Relaxed structures: Pt5NiCu4

Films of Pt5NiCu4 with (110) faces were cut to different thicknesses. Each has the bulk's composition, and bare surfaces. The in-plane lattice was held at the bulk's, and all atoms relaxed.

The (110) surface of Pt5NiCu4 (P4/mmm), 3.8 Å film, spin-polarized, relaxed in PBEsol:
20
Lattice="17.7951 0 0 0 3.8495 0 0 0 14.9247" pbc="T T F"
Pt 1.76 0 6.538
Pt 16.035 0 6.538
Cu 3.561 1.925 6.516
Cu 7.125 1.925 6.476
Cu 10.67 1.925 6.476
Cu 14.234 1.925 6.516
Pt 5.357 0 6.555
Pt 8.898 0 6.557
Pt 12.438 0 6.555
Ni 0 1.925 6.618
Ni 0 0 8.307
Cu 3.561 0 8.408
Cu 7.125 0 8.449
Cu 10.67 0 8.449
Cu 14.234 0 8.408
Pt 1.76 1.925 8.387
Pt 5.357 1.925 8.37
Pt 8.898 1.925 8.368
Pt 12.438 1.925 8.37
Pt 16.035 1.925 8.387

The (110) surface of Pt5NiCu4 (P4/mmm), 3.8 Å film, spin-polarized, relaxed in r2SCAN (doubtful):
20
Lattice="17.8509 0 0 0 3.8759 0 0 0 14.9247" pbc="T T F"
Pt 1.695 0 6.524
Pt 5.332 0 6.549
Pt 8.925 0 6.549
Pt 12.519 0 6.549
Pt 16.156 0 6.524
Ni 0 1.938 6.531
Cu 3.521 1.938 6.533
Cu 7.126 1.938 6.501
Cu 10.724 1.938 6.501
Cu 14.33 1.938 6.533
Ni 0 0 8.394
Cu 3.521 0 8.391
Cu 7.126 0 8.424
Cu 10.724 0 8.424
Cu 14.33 0 8.391
Pt 1.695 1.938 8.401
Pt 5.332 1.938 8.376
Pt 8.925 1.938 8.376
Pt 12.519 1.938 8.376
Pt 16.156 1.938 8.401

The (110) surface of Pt5NiCu4 (P4/mmm), 5.8 Å film, spin-polarized, relaxed in PBEsol:
30
Lattice="17.7951 0 0 0 3.8495 0 0 0 16.8495" pbc="T T F"
Pt 1.708 0 6.545
Pt 16.087 0 6.545
Cu 3.525 1.925 6.505
Cu 7.101 1.925 6.528
Cu 10.694 1.925 6.528
Cu 14.27 1.925 6.505
Pt 5.314 0 6.557
Pt 8.898 0 6.557
Pt 12.481 0 6.557
Ni 0 1.925 6.597
Ni 0 0 8.425
Cu 3.52 0 8.425
Cu 7.104 0 8.425
Cu 10.691 0 8.425
Cu 14.275 0 8.425
Pt 1.754 1.925 8.425
Pt 5.301 1.925 8.425
Pt 8.898 1.925 8.425
Pt 12.494 1.925 8.425
Pt 16.041 1.925 8.425
Pt 1.708 0 10.305
Pt 5.314 0 10.292
Pt 8.898 0 10.293
Pt 12.481 0 10.292
Pt 16.087 0 10.305
Ni 0 1.925 10.252
Cu 3.525 1.925 10.344
Cu 7.101 1.925 10.321
Cu 10.694 1.925 10.321
Cu 14.27 1.925 10.344

The (110) surface of Pt5NiCu4 (P4/mmm), 5.8 Å film, spin-polarized, relaxed in r2SCAN (doubtful):
30
Lattice="17.8509 0 0 0 3.8759 0 0 0 16.8495" pbc="T T F"
Pt 1.719 0 6.514
Pt 16.132 0 6.514
Ni 0 1.938 6.526
Cu 3.515 1.938 6.496
Cu 7.111 1.938 6.531
Cu 10.74 1.938 6.531
Cu 14.336 1.938 6.496
Pt 5.308 0 6.554
Pt 8.925 0 6.557
Pt 12.543 0 6.554
Ni 0 0 8.425
Cu 3.503 0 8.425
Cu 7.114 0 8.425
Cu 10.737 0 8.425
Cu 14.347 0 8.425
Pt 1.708 1.938 8.425
Pt 5.293 1.938 8.425
Pt 8.925 1.938 8.425
Pt 12.558 1.938 8.425
Pt 16.142 1.938 8.425
Pt 1.719 0 10.336
Pt 5.308 0 10.296
Pt 8.925 0 10.293
Pt 12.543 0 10.296
Pt 16.132 0 10.336
Ni 0 1.938 10.323
Cu 7.111 1.938 10.318
Cu 10.74 1.938 10.318
Cu 3.515 1.938 10.354
Cu 14.336 1.938 10.354

The (110) surface of Pt5NiCu4 (P4/mmm), 7.7 Å film, spin-polarized, relaxed in PBEsol:
40
Lattice="17.7951 0 0 0 3.8495 0 0 0 18.7743" pbc="T T F"
Pt 5.331 0 6.539
Pt 8.898 0 6.546
Pt 12.465 0 6.539
Cu 3.534 1.925 6.524
Cu 7.113 1.925 6.537
Cu 10.682 1.925 6.537
Cu 14.261 1.925 6.524
Pt 1.714 0 6.558
Pt 16.081 0 6.558
Ni 0 1.925 6.622
Ni 0 0 8.446
Cu 3.544 0 8.404
Cu 7.108 0 8.417
Cu 10.687 0 8.417
Cu 14.251 0 8.404
Pt 1.756 1.925 8.438
Pt 5.318 1.925 8.429
Pt 8.898 1.925 8.435
Pt 12.477 1.925 8.429
Pt 16.039 1.925 8.438
Pt 1.756 0 10.337
Pt 5.318 0 10.346
Pt 8.898 0 10.34
Pt 12.477 0 10.346
Pt 16.039 0 10.337
Ni 0 1.925 10.328
Cu 3.544 1.925 10.37
Cu 7.108 1.925 10.357
Cu 10.687 1.925 10.357
Cu 14.251 1.925 10.37
Ni 0 0 12.152
Cu 3.534 0 12.25
Cu 7.113 0 12.238
Cu 10.682 0 12.238
Cu 14.261 0 12.25
Pt 1.714 1.925 12.216
Pt 5.331 1.925 12.235
Pt 8.898 1.925 12.228
Pt 12.465 1.925 12.235
Pt 16.081 1.925 12.216

The (110) surface of Pt5NiCu4 (P4/mmm), 7.7 Å film, spin-polarized, relaxed in r2SCAN (doubtful):
40
Lattice="17.8509 0 0 0 3.8759 0 0 0 18.7743" pbc="T T F"
Pt 1.727 0 6.521
Pt 5.337 0 6.528
Pt 8.925 0 6.539
Pt 12.514 0 6.528
Pt 16.124 0 6.521
Ni 0 1.938 6.546
Cu 3.539 1.938 6.508
Cu 7.127 1.938 6.534
Cu 10.724 1.938 6.534
Cu 14.311 1.938 6.508
Ni 0 0 8.411
Cu 3.536 0 8.398
Cu 7.122 0 8.412
Cu 10.729 0 8.412
Cu 14.315 0 8.398
Pt 1.73 1.938 8.421
Pt 5.316 1.938 8.428
Pt 8.925 1.938 8.435
Pt 12.535 1.938 8.428
Pt 16.12 1.938 8.421
Pt 5.316 0 10.347
Pt 8.925 0 10.34
Pt 12.535 0 10.347
Pt 1.73 0 10.353
Pt 16.12 0 10.353
Ni 0 1.938 10.363
Cu 3.536 1.938 10.376
Cu 7.122 1.938 10.362
Cu 10.729 1.938 10.362
Cu 14.315 1.938 10.376
Ni 0 0 12.228
Cu 7.127 0 12.24
Cu 10.724 0 12.24
Pt 5.337 1.938 12.246
Pt 8.925 1.938 12.236
Pt 12.514 1.938 12.246
Cu 3.539 0 12.266
Cu 14.311 0 12.266
Pt 1.727 1.938 12.254
Pt 16.124 1.938 12.254
